Relaxed structures: Co3Ni7

In Co3Ni7, every Ni atom was replaced by Cu or Ru. Each began in the structure of Co3Ni7, and the atoms and the lattice relaxed within its symmetry.

Co3Ru7 (C2/m), held on the lattice of Co3Ni7, relaxed in PBEsol (VASP):
{"group": "C2/m", "cell": {"a": 12.489, "b": 3.448, "c": 4.912, "beta": 100.76}, "sites": [["Co", "2a", 0, 0, 0], ["Co", "4i", 0.1997, 0, 0.5982], ["Ru", "2c", 0, 0, 0.5], ["Ru", "4i", 0.1006, 0.5, 0.8011], ["Ru", "4i", 0.103, 0.5, 0.3038], ["Ru", "4i", 0.2, 0, 0.1062]]}
